Relaxed structures: Ba3Al2TiO8

Biaxial strain was applied to Ba3Al2TiO8 in the (001) plane. Positive strain is tensile. Indices refer to the conventional cell of the ordered crystal (Cm). The atoms and the rest of the lattice relaxed, so that the only stress is the imposed one.

Ba3Al2TiO8 (Cm), -1% biaxial strain in the (001) plane, relaxed in PBEsol (GPAW):
{"group": "Cm", "cell": {"a": 14.132, "b": 3.787, "c": 7.943, "beta": 107.18}, "sites": [["Al", "2a", 0.0145, 0, 0.4424], ["Al", "2a", 0.4449, 0.5, 0.004], ["Ba", "2a", 0.1374, 0.5, 0.821], ["Ba", "2a", 0.1601, 0.5, 0.3111], ["Ba", "2a", 0.3541, 0, 0.6804], ["O", "2a", 0.0071, 0, 0.8386], ["O", "2a", 0.0326, 0, 0.225], ["O", "2a", 0.1445, 0, 0.5697], ["O", "2a", 0.2379, 0, 0.157], ["O", "2a", 0.3186, 0.5, 0.8563], ["O", "2a", 0.3715, 0.5, 0.3367], ["O", "2a", 0.4209, 0, 0.0539], ["O", "2a", 0.4879, 0, 0.4662], ["Ti", "2a", 0.3681, 0, 0.2378]]}

Ba3Al2TiO8 (Cm), -0.5% biaxial strain in the (001) plane, relaxed in PBEsol (GPAW):
{"group": "Cm", "cell": {"a": 14.204, "b": 3.806, "c": 7.903, "beta": 107.31}, "sites": [["Al", "2a", 0.0145, 0, 0.4423], ["Al", "2a", 0.4449, 0.5, 0.0036], ["Ba", "2a", 0.1373, 0.5, 0.8211], ["Ba", "2a", 0.1597, 0.5, 0.3116], ["Ba", "2a", 0.3538, 0, 0.6801], ["O", "2a", 0.0063, 0, 0.8368], ["O", "2a", 0.0333, 0, 0.2245], ["O", "2a", 0.1439, 0, 0.5709], ["O", "2a", 0.2384, 0, 0.1595], ["O", "2a", 0.3185, 0.5, 0.8562], ["O", "2a", 0.3725, 0.5, 0.3359], ["O", "2a", 0.4209, 0, 0.0537], ["O", "2a", 0.4881, 0, 0.4658], ["Ti", "2a", 0.3681, 0, 0.238]]}

Ba3Al2TiO8 (Cm), +0.5% biaxial strain in the (001) plane, relaxed in PBEsol (GPAW):
{"group": "Cm", "cell": {"a": 14.346, "b": 3.844, "c": 7.829, "beta": 107.59}, "sites": [["Al", "2a", 0.0143, 0, 0.4422], ["Al", "2a", 0.4446, 0.5, 0.0027], ["Ba", "2a", 0.1371, 0.5, 0.8209], ["Ba", "2a", 0.1586, 0.5, 0.3123], ["Ba", "2a", 0.3533, 0, 0.6793], ["O", "2a", 0.0048, 0, 0.8335], ["O", "2a", 0.0343, 0, 0.2234], ["O", "2a", 0.1428, 0, 0.5732], ["O", "2a", 0.2395, 0, 0.1656], ["O", "2a", 0.3183, 0.5, 0.8556], ["O", "2a", 0.3745, 0.5, 0.3344], ["O", "2a", 0.4208, 0, 0.053], ["O", "2a", 0.4885, 0, 0.4653], ["Ti", "2a", 0.3685, 0, 0.2386]]}

Ba3Al2TiO8 (Cm), +1% biaxial strain in the (001) plane, relaxed in PBEsol (GPAW):
{"group": "Cm", "cell": {"a": 14.418, "b": 3.863, "c": 7.794, "beta": 107.72}, "sites": [["Al", "2a", 0.0143, 0, 0.4422], ["Al", "2a", 0.4444, 0.5, 0.0021], ["Ba", "2a", 0.1371, 0.5, 0.8207], ["Ba", "2a", 0.158, 0.5, 0.3125], ["Ba", "2a", 0.353, 0, 0.6787], ["O", "2a", 0.004, 0, 0.8318], ["O", "2a", 0.0347, 0, 0.2229], ["O", "2a", 0.1422, 0, 0.5743], ["O", "2a", 0.2402, 0, 0.1692], ["O", "2a", 0.3183, 0.5, 0.8551], ["O", "2a", 0.3756, 0.5, 0.3336], ["O", "2a", 0.4207, 0, 0.0526], ["O", "2a", 0.4888, 0, 0.4651], ["Ti", "2a", 0.3688, 0, 0.2391]]}

Ba3Al2TiO8 (Cm), +1% biaxial strain in the (001) plane, other dimensions held, relaxed in PBEsol (GPAW):
{"group": "Cm", "cell": {"a": 14.418, "b": 3.863, "c": 7.872, "beta": 107.61}, "sites": [["Al", "2a", 0.0143, 0, 0.4396], ["Al", "2a", 0.4441, 0.5, 0.0033], ["Ba", "2a", 0.1365, 0.5, 0.817], ["Ba", "2a", 0.1581, 0.5, 0.3104], ["Ba", "2a", 0.354, 0, 0.6812], ["O", "2a", 0.0049, 0, 0.8361], ["O", "2a", 0.0343, 0, 0.2223], ["O", "2a", 0.1418, 0, 0.572], ["O", "2a", 0.2405, 0, 0.1708], ["O", "2a", 0.3185, 0.5, 0.8551], ["O", "2a", 0.3756, 0.5, 0.3337], ["O", "2a", 0.4198, 0, 0.054], ["O", "2a", 0.4887, 0, 0.4642], ["Ti", "2a", 0.3689, 0, 0.2402]]}
